Relaxed structures: MnF2

Films of MnF2 with (001) faces were cut to different thicknesses. Each has the bulk's composition, and bare surfaces. The in-plane lattice was held at the bulk's, and all atoms relaxed.

MnF2 (P42/mnm), spin-polarized, not the ground state, relaxed in PBEsol (Quantum ESPRESSO):
{"group": "P4_2/mnm", "cell": {"a": 4.863, "c": 3.293}, "sites": [["F", "4f", 0.1948, 0.8052, 0.5], ["Mn", "2a", 0, 0, 0]]}

The (001) surface of MnF2 (P42/mnm), 5.0 Å film, spin-polarized, not the ground state, relaxed in PBEsol (Quantum ESPRESSO):
9
Lattice="4.8633 0 0 0 4.8633 0 0 0 16.3163" pbc="T T F"
F 3.782 1.081 6.589
Mn 2.432 2.432 6.619
F 1.081 3.782 6.589
Mn 0 0 8.158
F 1.444 1.444 8.158
F 3.419 3.419 8.158
F 3.782 1.081 9.728
Mn 2.432 2.432 9.697
F 1.081 3.782 9.728

The (001) surface of MnF2 (P42/mnm), 6.6 Å film, spin-polarized, not the ground state, relaxed in PBEsol (Quantum ESPRESSO):
12
Lattice="4.8633 0 0 0 4.8633 0 0 0 17.9745" pbc="T T F"
F 3.782 1.082 6.541
F 1.082 3.782 6.541
Mn 2.432 2.432 6.788
Mn 0 0 7.949
F 1.454 1.454 8.287
F 3.409 3.409 8.287
F 3.886 0.977 9.687
F 0.977 3.886 9.687
Mn 2.432 2.432 10.026
Mn 0 0 11.187
F 1.35 1.35 11.433
F 3.513 3.513 11.433

The (001) surface of MnF2 (P42/mnm), 8.3 Å film, spin-polarized, not the ground state, relaxed in PBEsol (Quantum ESPRESSO):
15
Lattice="4.8633 0 0 0 4.8633 0 0 0 19.6326" pbc="T T F"
F 3.785 1.078 6.589
F 1.078 3.785 6.589
Mn 2.432 2.432 6.678
Mn 0 0 8.091
F 1.46 1.46 8.21
F 3.403 3.403 8.21
F 3.918 0.945 9.816
Mn 2.432 2.432 9.816
F 0.945 3.918 9.816
F 1.46 1.46 11.422
F 3.403 3.403 11.422
Mn 0 0 11.542
F 3.785 1.078 13.043
Mn 2.432 2.432 12.954
F 1.078 3.785 13.043

The (001) surface of MnF2 (P42/mnm), 9.9 Å film, spin-polarized, not the ground state, relaxed in PBEsol (Quantum ESPRESSO):
18
Lattice="4.8633 0 0 0 4.8633 0 0 0 21.2908" pbc="T T F"
F 3.784 1.079 6.575
F 1.079 3.784 6.575
Mn 2.432 2.432 6.75
Mn 0 0 8.023
F 1.461 1.461 8.27
F 3.402 3.402 8.27
F 3.91 0.953 9.755
F 0.953 3.91 9.755
Mn 2.432 2.432 9.941
Mn 0 0 11.35
F 1.479 1.479 11.536
F 3.385 3.385 11.536
F 3.892 0.971 13.02
F 0.971 3.892 13.02
Mn 2.432 2.432 13.268
Mn 0 0 14.54
F 1.352 1.352 14.716
F 3.511 3.511 14.716
